Orthorhombic KTlInF7 from first principles

KTlInF7 was derived from KTl2F7 (Cmmm) by replacing 50% of the Tl by In in an ordered pattern, then rearranging the In and Tl atoms into a pattern of space group Imm2.

Method
The geometry is from HSE06 (VASP, 520 eV cutoff) under symmetry constraints. Values from r2SCAN (VASP), the machine-learned potential SevenNet-l3i5 and PBEsol (GPAW) follow a separate relaxation.

Computing times, on virtual CPUs of a shared Intel Xeon server
Method | k-points | One run
HSE06 (VASP) | 2×2×2 | not given
PBEsol (GPAW) | 4×4×4 | 2.6 min on 8 CPUs
r2SCAN (VASP) | 4×4×4 | not given
B1WC (VASP) | 2×2×2 | not given
SevenNet-l3i5 | n/a | 1.2 s on 1 CPU
One run is the wall time to compute the 20-atom cell from scratch, at fixed geometry with those k-points, plus any analysis of its bands, orbitals and charges, which differs between methods. Semilocal runs correct the energies, forces and stresses of HSE06 (VASP) for a coarse k-mesh, and a single run's time leaves them out.

Spin-orbit coupling is left out of the properties listed below, though the crystal holds Tl. The HSE06 k-mesh is coarse, which can put its gap about 0.1 eV off.

Structure
data_KTlInF7
_symmetry_space_group_name_H-M 'Immm'
_symmetry_Int_Tables_number 71
_cell_length_a 6.8
_cell_length_b 8.496
_cell_length_c 11.069
_cell_angle_alpha 90
_cell_angle_beta 90
_cell_angle_gamma 90
loop_
_atom_site_label
_atom_site_fract_x
_atom_site_fract_y
_atom_site_fract_z
F1 0.5 0 0
F2 0 0 0.5
F3 0 0.2569 0.2929
F4 0.1928 0 0.1404
F5 0.3148 0 0.354
K1 0 0.2523 0
In1 0.5 0 0.1911
Tl1 0 0 0.3042

Tl has 7 F at 2.17 to 2.24 Å; In has 7 F at 2.07 to 2.20 Å.

Properties
Property | Method and value
Band gap (eV) | HSE06 gives 4.60, r2SCAN gives 3.27, PBEsol gives 2.65
Formation energy (eV/atom) | HSE06 gives −2.425, r2SCAN gives −2.575, SevenNet-l3i5 gives −2.374, PBEsol gives −2.324
Volume per atom (Å³) | HSE06 gives 15.99, r2SCAN gives 15.81, SevenNet-l3i5 gives 16.57, PBEsol gives 15.74
Harmonic-mean electron mass (m_e) | r2SCAN gives 0.503, PBEsol gives 0.464

In HSE06 the valence edge is mainly F p.

Stability
At 0 K, SevenNet-l3i5 finds it unstable, with imaginary vibration at the zone centre (down to 63i cm⁻¹).